Zr8Ir5RhMn2 (Cm)

This crystal was modelled from Zr4Rh3Co (Pm) by replacing 83.3% of the Rh by Ir in an ordered pattern, then replacing Co by Mn.

How was it computed?
We optimised the atoms and lattice with plane-wave PBEsol, keeping the symmetry. We then ran the hybrid HSE06 on the result.

Computing times, on virtual CPUs of a shared AMD EPYC server
Method | k-points | One run
PBEsol | 5×5×5 | 3.5 min on 2 CPUs
r2SCAN | 5×5×5 | 1.9 min on 4 CPUs
HSE06 | 5×5×5 | 3.2 min on 16 CPUs
HISS | 5×5×5 | 4.7 min on 16 CPUs
One run is the wall time to compute the 16-atom cell from scratch, at fixed geometry with those k-points, plus any analysis of its bands, orbitals and charges, which differs between methods.

The formation energy's elemental references include antiferromagnetic fcc Mn. HSE06 tends to make a metal's bands too wide and its moments too large, so a GGA is often nearer to measurement. Bulk Zr8Ir5RhMn2 was computed with parallel spins. At its relaxed geometry under PBEsol, one antiparallel start ends about 40 meV per magnetic atom higher, and no other order was tried.

Where are the atoms?
data_Zr8Ir5RhMn2
_symmetry_space_group_name_H-M 'Cm'
_symmetry_Int_Tables_number 8
_cell_length_a 10.809
_cell_length_b 8.818
_cell_length_c 8.015
_cell_angle_alpha 90
_cell_angle_beta 132.24
_cell_angle_gamma 90
loop_
_atom_site_label
_atom_site_fract_x
_atom_site_fract_y
_atom_site_fract_z
Mn1 0.0625 0.2499 0.1184
Zr1 0.2466 0.2502 0.0066
Zr2 0.1149 0.2483 0.506
Zr3 0.9264 0 0.834
Zr4 0.4265 0 0.8344
Zr5 0.7884 0 0.3399
Zr6 0.2891 0 0.3389
Ir1 0.4079 0.2492 0.6132
Rh1 0.6352 0 0.7307
Ir2 0.1363 0 0.7355
Ir3 0.4695 0 0.2168
Ir4 0.9668 0 0.2119

What does the calculation predict?
Property | Method and value
Formation energy (eV/atom) | PBEsol gives −0.596
Spin moment per atom (μB) | PBEsol gives 0.29, HSE06 gives 0.42
Volume per atom (Å³) | PBEsol gives 17.67

It has no band gap in PBEsol, and the states at the Fermi level are mainly Zr d and Mn d. It has none in HSE06 or HISS either.

What is known of its stability?
At 0 K, the machine-learned potential PET-OMat-S finds no imaginary vibration at the zone centre.